Y6Rh5Cu (Cmmm)

The starting structure is a calculated one from the Alexandria database (agm006077660).

The geometry is from r2SCAN (our DFT code, 500 eV cutoff) under symmetry constraints. Single-point runs followed with the hybrid HSE06 (our DFT code). Values from PBEsol (our DFT code) and the machine-learned potential PET-OMAD-S follow a separate relaxation.

Computing times, on virtual CPUs of a shared AMD EPYC server
Method | k-points | One run
r2SCAN (our DFT code) | 7×7×5 | 1.7 min on 1 CPU
r2SCAN (VASP) | 7×7×5 | not given
PBEsol (our DFT code) | 7×7×5 | 62 s on 1 CPU
r2SCAN+SOC (our DFT code) | 7×7×5 | 92 s on 4 CPUs
HSE06 (our DFT code) | 7×7×5 | 60 s on 12 CPUs
HISS (our DFT code) | 7×7×5 | 53 s on 12 CPUs
PET-OMAD-S | n/a | under 1 s on 1 CPU
PBEsol+DMFT (w2dynamics) | 8×6×8 | not given
One run is the wall time to compute the 12-atom cell from scratch, at fixed geometry with those k-points, plus any analysis of its bands, orbitals and charges, which differs between methods. DMFT's k-points and times are for primitive cells, which can have fewer atoms, and one run covers its bands and all the iterations of its loop.

HSE06 tends to make a metal's bands too wide and its moments too large, so a GGA is often nearer to measurement. The density of states is a broadened average over interpolated bands, and can be 20% or more from the value at the Fermi level itself.

data_Y6Rh5Cu
_symmetry_space_group_name_H-M 'Cmmm'
_symmetry_Int_Tables_number 65
_cell_length_a 4.809
_cell_length_b 14.469
_cell_length_c 6.921
_cell_angle_alpha 90
_cell_angle_beta 90
_cell_angle_gamma 90
loop_
_atom_site_label
_atom_site_fract_x
_atom_site_fract_y
_atom_site_fract_z
Cu1 0 0.5 0.5
Y1 0 0 0.2471
Y2 0 0.3322 0.2495
Rh1 0 0.5 0
Rh2 0 0.1675 0
Rh3 0 0.1655 0.5

Property | r2SCAN | HSE06 | PBEsol | PET-OMAD-S
Formation energy (eV/atom) | −0.784 | n/a | −0.707 | −0.721
Volume per atom (Å³) | 20.07 | n/a | 19.48 | 19.44
Bulk modulus (GPa) | n/a | n/a | 112 | 104
Density of states within 0.4 eV of E_F (states/eV per atom) | 0.51 | 0.44 | 0.53 | n/a
Shear modulus (GPa) | n/a | n/a | 36 | 33
Debye temperature from elasticity (K) | n/a | n/a | 267 | 253
Highest phonon at Γ (cm⁻¹) | n/a | n/a | 207 | 203

It has no band gap in r2SCAN, and the states at the Fermi level are mainly Y d and Rh d. It has none in HSE06 or HISS either. Dynamical mean-field theory (PBEsol+DMFT in w2dynamics; U = 4.5 eV and J = 0.67 eV on Rh d) describes the paramagnet at 600 K. Such results depend on U and J. The paramagnet is a Fermi liquid. It has a mass enhancement of 1.1 and no large unscreened d moment.

At 0 K, PBEsol finds no imaginary vibration at the zone centre.